Relaxed structures: Pt3Au2Cu

A uniaxial stress strained Pt3Au2Cu along [1-100]. Positive strain is tensile. The atoms and the rest of the lattice relaxed, so that the only stress is the imposed one.

Pt3Au2Cu (P-3m1), -0.5% uniaxial strain along [1-100], relaxed in r2SCAN:
{"group": "C2/m", "cell": {"a": 4.803, "b": 2.792, "c": 13.797, "beta": 90.16}, "sites": [["Au", "4i", 0.1666, 0.5, 0.1745], ["Cu", "2c", 0, 0, 0.5], ["Pt", "2a", 0, 0, 0], ["Pt", "4i", 0.1665, 0.5, 0.6495]]}

Pt3Au2Cu (P-3m1), -0.5% uniaxial strain along [1-100], relaxed in PBEsol:
{"group": "C2/m", "cell": {"a": 4.773, "b": 2.775, "c": 13.676, "beta": 90.17}, "sites": [["Au", "4i", 0.1667, 0.5, 0.174], ["Cu", "2c", 0, 0, 0.5], ["Pt", "2a", 0, 0, 0], ["Pt", "4i", 0.1665, 0.5, 0.6507]]}

Pt3Au2Cu (P-3m1), -1% uniaxial strain along [1-100], relaxed in r2SCAN:
{"group": "C2/m", "cell": {"a": 4.778, "b": 2.798, "c": 13.819, "beta": 90.33}, "sites": [["Au", "4i", 0.1666, 0.5, 0.1745], ["Cu", "2c", 0, 0, 0.5], ["Pt", "2a", 0, 0, 0], ["Pt", "4i", 0.1664, 0.5, 0.6495]]}

Pt3Au2Cu (P-3m1), -1% uniaxial strain along [1-100], relaxed in PBEsol:
{"group": "C2/m", "cell": {"a": 4.749, "b": 2.781, "c": 13.697, "beta": 90.39}, "sites": [["Au", "4i", 0.1665, 0.5, 0.1741], ["Cu", "2c", 0, 0, 0.5], ["Pt", "2a", 0, 0, 0], ["Pt", "4i", 0.1666, 0.5, 0.6507]]}

Pt3Au2Cu (P-3m1), -1.5% uniaxial strain along [1-100], relaxed in r2SCAN:
{"group": "C2/m", "cell": {"a": 4.754, "b": 2.804, "c": 13.84, "beta": 90.52}, "sites": [["Au", "4i", 0.1665, 0.5, 0.1745], ["Cu", "2c", 0, 0, 0.5], ["Pt", "2a", 0, 0, 0], ["Pt", "4i", 0.1663, 0.5, 0.6495]]}

Pt3Au2Cu (P-3m1), -1.5% uniaxial strain along [1-100], relaxed in PBEsol:
{"group": "C2/m", "cell": {"a": 4.725, "b": 2.787, "c": 13.716, "beta": 90.6}, "sites": [["Au", "4i", 0.1663, 0.5, 0.1741], ["Cu", "2c", 0, 0, 0.5], ["Pt", "2a", 0, 0, 0], ["Pt", "4i", 0.1666, 0.5, 0.6506]]}

Pt3Au2Cu (P-3m1), -1.5% uniaxial strain along [1-100], relaxed in HSE06:
{"group": "C2/m", "cell": {"a": 4.75, "b": 2.8, "c": 13.846, "beta": 90.54}, "sites": [["Au", "4i", 0.1668, 0.5, 0.1736], ["Cu", "2c", 0, 0, 0.5], ["Pt", "2a", 0, 0, 0], ["Pt", "4i", 0.1659, 0.5, 0.6517]]}

Pt3Au2Cu (P-3m1), -1.5% uniaxial strain along [1-100], relaxed in HSEsol:
{"group": "C2/m", "cell": {"a": 4.709, "b": 2.776, "c": 13.694, "beta": 90.59}, "sites": [["Au", "4i", 0.1666, 0.5, 0.1737], ["Cu", "2c", 0, 0, 0.5], ["Pt", "2a", 0, 0, 0], ["Pt", "4i", 0.1661, 0.5, 0.6516]]}

Pt3Au2Cu (P-3m1), -1.5% uniaxial strain along [1-100], other dimensions held, relaxed in r2SCAN:
{"group": "C2/m", "cell": {"a": 4.754, "b": 2.787, "c": 13.773, "beta": 90.0}, "sites": [["Au", "4i", 0.1679, 0.5, 0.1745], ["Cu", "2c", 0, 0, 0.5], ["Pt", "2a", 0, 0, 0], ["Pt", "4i", 0.1647, 0.5, 0.6496]]}

Pt3Au2Cu (P-3m1), -1.5% uniaxial strain along [1-100], other dimensions held, relaxed in PBEsol:
{"group": "C2/m", "cell": {"a": 4.725, "b": 2.77, "c": 13.655, "beta": 90.0}, "sites": [["Au", "4i", 0.1678, 0.5, 0.1741], ["Cu", "2c", 0, 0, 0.5], ["Pt", "2a", 0, 0, 0], ["Pt", "4i", 0.1648, 0.5, 0.6507]]}
